Relaxed structures: In2GaAs3

In In2GaAs3, every As atom was replaced by N or Sb. Each began in the structure of In2GaAs3, and the atoms and the lattice relaxed within its symmetry.

In2GaAs3 (Imm2), relaxed in r2SCAN (our DFT code):
{"group": "Imm2", "cell": {"a": 4.209, "b": 12.637, "c": 5.97}, "sites": [["As", "2a", 0, 0, 0.975], ["As", "4d", 0, 0.3408, 0.0133], ["Ga", "2b", 0, 0.5, 0.2485], ["In", "4d", 0, 0.164, 0.25]]}

In2GaAs3 (Imm2), relaxed in vdW-DF3-opt2 (Quantum ESPRESSO):
{"group": "Imm2", "cell": {"a": 4.224, "b": 12.683, "c": 5.99}, "sites": [["As", "2a", 0, 0, 0.975], ["As", "4d", 0, 0.3408, 0.0133], ["Ga", "2b", 0, 0.5, 0.2488], ["In", "4d", 0, 0.164, 0.2498]]}

In2GaN3 (Imm2), relaxed in LDA (VASP):
{"group": "Imm2", "cell": {"a": 3.365, "b": 10.151, "c": 4.799}, "sites": [["Ga", "2b", 0, 0.5, 0.2482], ["In", "4d", 0, 0.1638, 0.2489], ["N", "2a", 0, 0, 0.9655], ["N", "4d", 0, 0.344, 0.0193]]}

In2GaN3 (Imm2), relaxed in vdW-DF3-opt2 (Quantum ESPRESSO):
{"group": "Imm2", "cell": {"a": 3.417, "b": 10.302, "c": 4.872}, "sites": [["Ga", "2b", 0, 0.5, 0.2478], ["In", "4d", 0, 0.1637, 0.2491], ["N", "2a", 0, 0, 0.9652], ["N", "4d", 0, 0.3442, 0.0194]]}

In2GaSb3 (Imm2), relaxed in r2SCAN (our DFT code):
{"group": "Imm2", "cell": {"a": 4.534, "b": 13.6, "c": 6.418}, "sites": [["Ga", "2b", 0, 0.5, 0.2495], ["In", "4d", 0, 0.1645, 0.2498], ["Sb", "2a", 0, 0, 0.978], ["Sb", "4d", 0, 0.3401, 0.0114]]}

In2GaSb3 (Imm2), relaxed in vdW-DF3-opt2 (Quantum ESPRESSO):
{"group": "Imm2", "cell": {"a": 4.552, "b": 13.655, "c": 6.442}, "sites": [["Ga", "2b", 0, 0.5, 0.2497], ["In", "4d", 0, 0.1645, 0.2497], ["Sb", "2a", 0, 0, 0.978], ["Sb", "4d", 0, 0.3401, 0.0114]]}
